Relaxed structures: CaSrTi2O6

Biaxial strain was applied to CaSrTi2O6 in the (001) plane. Positive strain is tensile. Indices refer to the conventional cell of the ordered crystal (Pmm2). On the tetragonal axes of the simpler crystal in which Sr and Ca aren't told apart, (001) is of the type {001}. The atoms and the rest of the lattice relaxed, so that the only stress is the imposed one.

CaSrTi2O6 (Pmm2), unstable to distortion according to a learned potential, relaxed in PBE:
{"group": "Pmm2", "cell": {"a": 3.878, "b": 7.755, "c": 4.078}, "sites": [["Ca", "1d", 0.5, 0.5, 0.6685], ["O", "1a", 0, 0, 0.0512], ["O", "1b", 0, 0.5, 0.0252], ["O", "2g", 0, 0.2544, 0.5454], ["O", "2h", 0.5, 0.2535, 0.038], ["Sr", "1c", 0.5, 0, 0.6035], ["Ti", "2g", 0, 0.2524, 0.1024]]}

CaSrTi2O6 (Pmm2), -0.5% biaxial strain in the (001) plane, relaxed in PBE:
{"group": "Pmm2", "cell": {"a": 3.859, "b": 7.716, "c": 4.126}, "sites": [["Ca", "1d", 0.5, 0.5, 0.6724], ["O", "1a", 0, 0, 0.0493], ["O", "1b", 0, 0.5, 0.0226], ["O", "2g", 0, 0.2548, 0.5423], ["O", "2h", 0.5, 0.2532, 0.0354], ["Sr", "1c", 0.5, 0, 0.6089], ["Ti", "2g", 0, 0.2524, 0.1057]]}

CaSrTi2O6 (Pmm2), -1% biaxial strain in the (001) plane, relaxed in PBE:
{"group": "Pmm2", "cell": {"a": 3.84, "b": 7.678, "c": 4.19}, "sites": [["Ca", "1d", 0.5, 0.5, 0.6776], ["O", "1a", 0, 0, 0.0469], ["O", "1b", 0, 0.5, 0.0194], ["O", "2g", 0, 0.2552, 0.5381], ["O", "2h", 0.5, 0.253, 0.0322], ["Sr", "1c", 0.5, 0, 0.6163], ["Ti", "2g", 0, 0.2524, 0.1096]]}

CaSrTi2O6 (Pmm2), -1.5% biaxial strain in the (001) plane, relaxed in PBE:
{"group": "Pmm2", "cell": {"a": 3.82, "b": 7.639, "c": 4.276}, "sites": [["Ca", "1d", 0.5, 0.5, 0.6844], ["O", "1a", 0, 0, 0.0436], ["O", "1b", 0, 0.5, 0.0158], ["O", "2g", 0, 0.2556, 0.5324], ["O", "2h", 0.5, 0.2529, 0.0285], ["Sr", "1c", 0.5, 0, 0.6259], ["Ti", "2g", 0, 0.2525, 0.1141]]}

CaSrTi2O6 (Pmm2), -1.5% biaxial strain in the (001) plane, other dimensions held, relaxed in PBE:
{"group": "Pmm2", "cell": {"a": 3.82, "b": 7.639, "c": 4.078}, "sites": [["Ca", "1d", 0.5, 0.5, 0.6601], ["O", "1a", 0, 0, 0.0519], ["O", "1b", 0, 0.5, 0.0249], ["O", "2g", 0, 0.2557, 0.548], ["O", "2h", 0.5, 0.2533, 0.0381], ["Sr", "1c", 0.5, 0, 0.6024], ["Ti", "2g", 0, 0.2527, 0.1042]]}
